Relaxed structures: Fe3CoSi4

One point defect at a time was put into Fe3CoSi4: Si-on-Co antisite; C interstitial. The perfect cell has 32 atoms. Its lattice was held, and the atoms relaxed.

A neutral Si-on-Co antisite in Fe3CoSi4 (R3), 32-atom cell, spin-polarized, relaxed in PBEsol (doubtful: the result may have an error that comes from the set-up or the analysis):
{"group": "R3", "cell": {"a": 12.443, "c": 7.647}, "sites": [["Co", "9b", 0.0018, 0.4978, 0.481], ["Fe", "9b", 0.0103, 0.1334, 0.9996], ["Fe", "9b", 0.0127, 0.6331, 0.0035], ["Fe", "9b", 0.0352, 0.2019, 0.3376], ["Fe", "9b", 0.1815, 0.468, 0.3338], ["Si", "3a", 0, 0, 0.4643], ["Si", "3a", 0, 0, 0.7849], ["Si", "9b", 0.0498, 0.3513, 0.5647], ["Si", "9b", 0.055, 0.8492, 0.5753], ["Si", "9b", 0.1437, 0.1219, 0.2178], ["Si", "9b", 0.1454, 0.6962, 0.5649], ["Si", "9b", 0.1658, 0.3337, 0.1159]]}

A neutral Si-on-Co antisite in Fe3CoSi4 (R3), 32-atom cell, spin-polarized, relaxed in r2SCAN (doubtful):
{"group": "R3", "cell": {"a": 12.501, "c": 7.657}, "sites": [["Co", "9b", 0.0023, 0.4981, 0.4817], ["Fe", "9b", 0.0099, 0.1319, 0.9995], ["Fe", "9b", 0.0123, 0.6331, 0.0038], ["Fe", "9b", 0.0354, 0.202, 0.3362], ["Fe", "9b", 0.1809, 0.4677, 0.3345], ["Si", "3a", 0, 0, 0.46], ["Si", "3a", 0, 0, 0.78], ["Si", "9b", 0.0498, 0.3513, 0.566], ["Si", "9b", 0.0553, 0.8493, 0.5757], ["Si", "9b", 0.1455, 0.6967, 0.5652], ["Si", "9b", 0.1458, 0.124, 0.2186], ["Si", "9b", 0.1668, 0.3345, 0.1159]]}

A neutral C interstitial in Fe3CoSi4 (R3), 32-atom cell, spin-polarized, relaxed in PBEsol:
{"group": "R3", "cell": {"a": 12.443, "c": 7.647}, "sites": [["C", "3a", 0, 0, 0.1223], ["Co", "3a", 0, 0, 0.4729], ["Co", "9b", 0.0013, 0.5002, 0.479], ["Fe", "9b", 0.0085, 0.1284, 0.9955], ["Fe", "9b", 0.0095, 0.6309, 0.9997], ["Fe", "9b", 0.0365, 0.2154, 0.3351], ["Fe", "9b", 0.1774, 0.4648, 0.3328], ["Si", "3a", 0, 0, 0.7643], ["Si", "9b", 0.002, 0.5008, 0.7795], ["Si", "9b", 0.0505, 0.3526, 0.5628], ["Si", "9b", 0.0527, 0.8551, 0.5674], ["Si", "9b", 0.144, 0.6994, 0.5625], ["Si", "9b", 0.1477, 0.1221, 0.2492]]}
